Relaxed structures: Cs4Cu6Te5

Biaxial strain was applied to Cs4Cu6Te5 in the (11-20) plane. Positive strain is tensile. Indices refer to the conventional cell of the ordered crystal (P31m). The atoms and the rest of the lattice relaxed, so that the only stress is the imposed one.

Cs4Cu6Te5 (P31m), +0.8% biaxial strain in the (11-20) plane, relaxed in PBE (VASP):
{"group": "Cm", "cell": {"a": 10.571, "b": 18.669, "c": 6.29, "beta": 90.76}, "sites": [["Cs", "2a", 0.0124, 0, 0.1263], ["Cs", "2a", 0.1044, 0.5, 0.4789], ["Cs", "4b", 0.198, 0.2021, 0.4864], ["Cu", "4b", 0.1926, 0.3452, 0.9246], ["Cu", "4b", 0.3846, 0.0743, 0.9105], ["Cu", "4b", 0.4189, 0.269, 0.9254], ["Te", "2a", 0.2552, 0, 0.67], ["Te", "4b", 0.374, 0.3732, 0.6993], ["Te", "4b", 0.4959, 0.1646, 0.1323]]}

Cs4Cu6Te5 (P31m), +1.6% biaxial strain in the (11-20) plane, relaxed in PBE (VASP):
{"group": "Cm", "cell": {"a": 10.425, "b": 18.817, "c": 6.341, "beta": 91.61}, "sites": [["Cs", "2a", 0.0322, 0, 0.1106], ["Cs", "2a", 0.1146, 0.5, 0.4664], ["Cs", "4b", 0.1931, 0.2041, 0.4906], ["Cu", "4b", 0.1876, 0.3458, 0.9322], ["Cu", "4b", 0.387, 0.0732, 0.8973], ["Cu", "4b", 0.4158, 0.2677, 0.9354], ["Te", "2a", 0.2631, 0, 0.6432], ["Te", "4b", 0.3727, 0.3721, 0.7139], ["Te", "4b", 0.4889, 0.162, 0.1365]]}

Cs4Cu6Te5 (P31m), +2.4% biaxial strain in the (11-20) plane, other dimensions held, relaxed in PBE (VASP):
{"group": "Cm", "cell": {"a": 10.693, "b": 18.966, "c": 6.39, "beta": 90.0}, "sites": [["Cs", "2a", 0.0098, 0, 0.895], ["Cs", "2a", 0.1058, 0.5, 0.5264], ["Cs", "4b", 0.1981, 0.2012, 0.5076], ["Cu", "4b", 0.1901, 0.3438, 0.0762], ["Cu", "4b", 0.3895, 0.0756, 0.0852], ["Cu", "4b", 0.4166, 0.2688, 0.0752], ["Te", "2a", 0.2651, 0, 0.3184], ["Te", "4b", 0.3708, 0.3708, 0.2999], ["Te", "4b", 0.4947, 0.1669, 0.87]]}
